Ag2CuAl (C2/c)

Ag2CuAl was modelled from Ag2CuAl (Cm; itself made from Cu by substitution) by rearranging the Al and Cu atoms into a pattern of space group C2/c.

We optimised the atoms and lattice with plane-wave r2SCAN in VASP, keeping the symmetry. For comparison we relaxed it with PBEsol (VASP).

Computing times, on virtual CPUs of a shared Intel Xeon server
Method | k-points | One run
r2SCAN (VASP) | 7×7×4 | not given
r2SCAN (GPAW) | 7×7×4 | 15 min on 8 CPUs
PBEsol (VASP) | 7×7×4 | not given
TPSS (VASP) | 7×7×4 | not given
One run is the wall time to compute the 16-atom cell from scratch, at fixed geometry with those k-points, plus any analysis of its bands, orbitals and charges, which differs between methods.

The density of states is a broadened average over interpolated bands, and can be 20% or more from the value at the Fermi level itself. In r2SCAN another ordering, of space group Cm, lies 7 meV/atom lower.

{"space_group": "C2/c (No. 15)", "abc_angstrom": [9.386, 5.667, 9.467], "angles": [90, 105.47, 90], "sites": [["Al", "8f", 0.1811, 0.3916, 0.3836], ["Cu", "8f", 0.3165, 0.379, 0.1095], ["Ag", "8f", 0.0768, 0.6346, 0.1328], ["Ag", "8f", 0.076, 0.1303, 0.1377]]}

Property | Method and value
Formation energy (eV/atom) | r2SCAN gives −0.031, PBEsol gives −0.076
Volume per atom (Å³) | r2SCAN gives 15.17, PBEsol gives 14.85
Density of states within 0.4 eV of E_F (states/eV per atom) | r2SCAN gives 0.26, PBEsol gives 0.27

It has no band gap in r2SCAN. The machine-learned potential PET-MAD-S 1.6 has no result, as it relaxes the crystal to another structure.